Magnetic moments of Cs2Fe3CoF10 (P-1)

The starting structure is that of Cs2Cu3NiF10 (P-1), with Ni replaced by Co, and Cu replaced by Fe.

VASP relaxed the atoms and the lattice in PBE+U, with PBE PAW potentials (F, Fe_pv, Co, Cs_sv), a 520 eV cutoff, Gaussian smearing of 0.05 eV, U = 5.3 eV on Fe d, U = 3.32 eV on Co d and 4×4×4 k-points along the computed cell's own vectors. r2SCAN was run once at that geometry, with no U, from the same starting spins. The spins are collinear and spin–orbit coupling is left out, so no moment has an orbital part. An atom's moment is the part within a sphere round it, so the atoms' moments needn't add up to the cell's. In a test, such moments on V to Ni lay typically 0.2 to 0.4 μB from measured ordered moments. In a test, a search of spin orders like the one below ended with antiparallel spins for three in four known antiferromagnets, and with parallel ones for seven in eight ferromagnets.

Computing times, on virtual CPUs of a shared server
Method | k-points | Work | Runs | Total CPU time
PBE+U (VASP) | 4×4×4 | 1 cell of 16 atoms, relaxed | 8 | 22 h
r2SCAN (VASP) | 4×4×4 | 1 cell of 16 atoms, fixed geometry | 1 | 5.1 h
A total includes any relaxation, mostly from another method's geometry, and further runs for band edges, spin states, other properties or references, whose cells and meshes can differ.

The relaxed crystal lies within 0.1 Å of the higher symmetry C2/m. In a test of crystals so near a higher symmetry, about one in twenty had stopped over 1 meV per atom short of its minimum. The PBE+U formation energy is against the pure elements, each relaxed by the same method but with no U on Fe or Co. It includes the fitted corrections of Wang et al. (2021) that the Materials Project uses: −0.462 eV for each F, −2.256 eV for each Fe and −1.638 eV for each Co. In a test on known compounds, such values lay typically 0.05 eV per atom from measured enthalpies, and over 0.18 in one case of ten. It doesn't show whether the crystal is stable against other compounds.

Property | Method and value
Net spin moment of the 16-atom cell | PBE+U gives 1.00 μB, r2SCAN gives 1.03 μB
Formation energy | PBE+U gives −2.651 eV/atom
Volume | PBE+U gives 17.19 Å³ per atom

In PBE+U the state given has antiparallel spins that don't cancel, and a gap at the computed k-points. Its spins started with sizes of 5 μB on Fe and 4 μB on Co. The crystal was first relaxed from a start with parallel spins, and two other patterns of signs were then tried at that geometry. The lower lay 21 meV per atom of Co or Fe below the first state, so it was relaxed in its turn and is the one given. The first had parallel spins, with a net moment of 15.00 μB for this cell. An order that wasn't tried may lie lower. The relaxation kept the symmetry of the atoms and their starting spins. Any distortions of under 0.02 Å were then averaged out.

The crystal is triclinic, P-1 (No. 2), with a = 6.632 Å, b = 7.365 Å, c = 7.478 Å, α = 94.3°, β = 116.3°, γ = 116.6°. These and the sites are of the conventional cell, and the computed one has 16 atoms.

Element | Site | Position | Spin moment in PBE+U (μB) | Spin moment in r2SCAN (μB)
F | 2i | 0.9017, 0.2327, 0.0720 | −0.01 | −0.01
F | 2i | 0.2078, 0.0481, 0.3120 | 0.00 | 0.02
F | 2i | 0.6524, 0.0488, 0.3122 | 0.00 | 0.02
F | 2i | 0.2362, 0.6638, 0.3064 | −0.06 | −0.08
F | 2i | 0.3637, 0.2107, 0.0177 | 0.04 | 0.06
Fe | 1a | 0, 0, 0 | 3.78 | 3.69
Fe | 1d | 1/2, 0, 0 | 3.78 | 3.69
Fe | 1c | 0, 1/2, 0 | −3.78 | −3.69
Co | 1f | 1/2, 0, 1/2 | −2.79 | −2.76
Cs | 2i | 0.2387, 0.3533, 0.6246 | 0.00 | 0.00